Relaxed structures: ZrPd2NiSi4

Biaxial strain was applied to ZrPd2NiSi4 in the (100) plane. Positive strain is tensile. Indices refer to the conventional cell of the ordered crystal (Pm). The atoms and the rest of the lattice relaxed, so that the only stress is the imposed one.

ZrPd2NiSi4 (Pm), unstable to distortion according to a learned potential, relaxed in PBEsol (VASP):
{"group": "Pm", "cell": {"a": 5.549, "b": 3.728, "c": 5.718, "beta": 101.76}, "sites": [["Ni", "1b", 0.9441, 0.5, 0.8359], ["Pd", "1a", 0.0656, 0, 0.2068], ["Pd", "1a", 0.5844, 0, 0.2847], ["Si", "1a", 0.1, 0, 0.7041], ["Si", "1a", 0.6872, 0, 0.8826], ["Si", "1b", 0.3441, 0.5, 0.0719], ["Si", "1b", 0.8742, 0.5, 0.4156], ["Zr", "1b", 0.4004, 0.5, 0.5984]]}

ZrPd2NiSi4 (Pm), +0.75% biaxial strain in the (100) plane, relaxed in r2SCAN (VASP):
{"group": "Pm", "cell": {"a": 5.597, "b": 3.734, "c": 5.847, "beta": 101.73}, "sites": [["Ni", "1b", 0.9506, 0.5, 0.8317], ["Pd", "1a", 0.064, 0, 0.2176], ["Pd", "1a", 0.5786, 0, 0.2749], ["Si", "1a", 0.0899, 0, 0.6828], ["Si", "1a", 0.7043, 0, 0.8855], ["Si", "1b", 0.3348, 0.5, 0.079], ["Si", "1b", 0.871, 0.5, 0.4193], ["Zr", "1b", 0.4068, 0.5, 0.6092]]}

ZrPd2NiSi4 (Pm), +0.75% biaxial strain in the (100) plane, relaxed in PBEsol (VASP):
{"group": "Pm", "cell": {"a": 5.498, "b": 3.755, "c": 5.761, "beta": 101.86}, "sites": [["Ni", "1b", 0.9441, 0.5, 0.834], ["Pd", "1a", 0.067, 0, 0.2052], ["Pd", "1a", 0.5855, 0, 0.2867], ["Si", "1a", 0.0969, 0, 0.7026], ["Si", "1a", 0.6851, 0, 0.8852], ["Si", "1b", 0.3456, 0.5, 0.0731], ["Si", "1b", 0.8752, 0.5, 0.4144], ["Zr", "1b", 0.4006, 0.5, 0.5988]]}

ZrPd2NiSi4 (Pm), +1.5% biaxial strain in the (100) plane, relaxed in r2SCAN (VASP):
{"group": "Pm", "cell": {"a": 5.548, "b": 3.762, "c": 5.891, "beta": 101.9}, "sites": [["Ni", "1b", 0.9503, 0.5, 0.8297], ["Pd", "1a", 0.066, 0, 0.2168], ["Pd", "1a", 0.5806, 0, 0.2774], ["Si", "1a", 0.0858, 0, 0.6808], ["Si", "1a", 0.7027, 0, 0.8878], ["Si", "1b", 0.3362, 0.5, 0.0803], ["Si", "1b", 0.8721, 0.5, 0.4178], ["Zr", "1b", 0.4063, 0.5, 0.6094]]}

ZrPd2NiSi4 (Pm), +1.5% biaxial strain in the (100) plane, relaxed in PBEsol (VASP):
{"group": "Pm", "cell": {"a": 5.454, "b": 3.783, "c": 5.804, "beta": 101.99}, "sites": [["Ni", "1b", 0.9444, 0.5, 0.8323], ["Pd", "1a", 0.0681, 0, 0.2045], ["Pd", "1a", 0.5865, 0, 0.2882], ["Si", "1a", 0.0934, 0, 0.7001], ["Si", "1a", 0.6841, 0, 0.8876], ["Si", "1b", 0.3465, 0.5, 0.0746], ["Si", "1b", 0.8758, 0.5, 0.4132], ["Zr", "1b", 0.4011, 0.5, 0.5995]]}

ZrPd2NiSi4 (Pm), +2.25% biaxial strain in the (100) plane, relaxed in r2SCAN (VASP):
{"group": "Pm", "cell": {"a": 5.5, "b": 3.79, "c": 5.934, "beta": 102.11}, "sites": [["Ni", "1b", 0.95, 0.5, 0.8276], ["Pd", "1a", 0.0681, 0, 0.2164], ["Pd", "1a", 0.5828, 0, 0.2799], ["Si", "1a", 0.0809, 0, 0.6782], ["Si", "1a", 0.7015, 0, 0.89], ["Si", "1b", 0.3373, 0.5, 0.0819], ["Si", "1b", 0.8731, 0.5, 0.416], ["Zr", "1b", 0.4062, 0.5, 0.61]]}

ZrPd2NiSi4 (Pm), +2.25% biaxial strain in the (100) plane, relaxed in PBEsol (VASP):
{"group": "Pm", "cell": {"a": 5.416, "b": 3.811, "c": 5.847, "beta": 102.16}, "sites": [["Ni", "1b", 0.9446, 0.5, 0.8306], ["Pd", "1a", 0.0694, 0, 0.2046], ["Pd", "1a", 0.5878, 0, 0.2892], ["Si", "1a", 0.0896, 0, 0.6975], ["Si", "1a", 0.684, 0, 0.8893], ["Si", "1b", 0.3467, 0.5, 0.0765], ["Si", "1b", 0.8762, 0.5, 0.4119], ["Zr", "1b", 0.4016, 0.5, 0.6004]]}

ZrPd2NiSi4 (Pm), +2.25% biaxial strain in the (100) plane, other dimensions held, relaxed in r2SCAN (VASP):
{"group": "Pm", "cell": {"a": 5.652, "b": 3.79, "c": 5.934, "beta": 101.86}, "sites": [["Ni", "1b", 0.956, 0.5, 0.8074], ["Pd", "1a", 0.0671, 0, 0.2558], ["Pd", "1a", 0.5621, 0, 0.2294], ["Si", "1a", 0.1014, 0, 0.68], ["Si", "1a", 0.744, 0, 0.8821], ["Si", "1b", 0.2962, 0.5, 0.1054], ["Si", "1b", 0.848, 0.5, 0.4085], ["Zr", "1b", 0.4252, 0.5, 0.6315]]}

ZrPd2NiSi4 (Pm), +2.25% biaxial strain in the (100) plane, other dimensions held, relaxed in PBEsol (VASP):
{"group": "Pm", "cell": {"a": 5.554, "b": 3.811, "c": 5.847, "beta": 102.02}, "sites": [["Ni", "1b", 0.948, 0.5, 0.83], ["Pd", "1a", 0.0664, 0, 0.213], ["Pd", "1a", 0.5823, 0, 0.2817], ["Si", "1a", 0.0931, 0, 0.6929], ["Si", "1a", 0.6958, 0, 0.886], ["Si", "1b", 0.34, 0.5, 0.0798], ["Si", "1b", 0.8711, 0.5, 0.4123], ["Zr", "1b", 0.4033, 0.5, 0.6042]]}
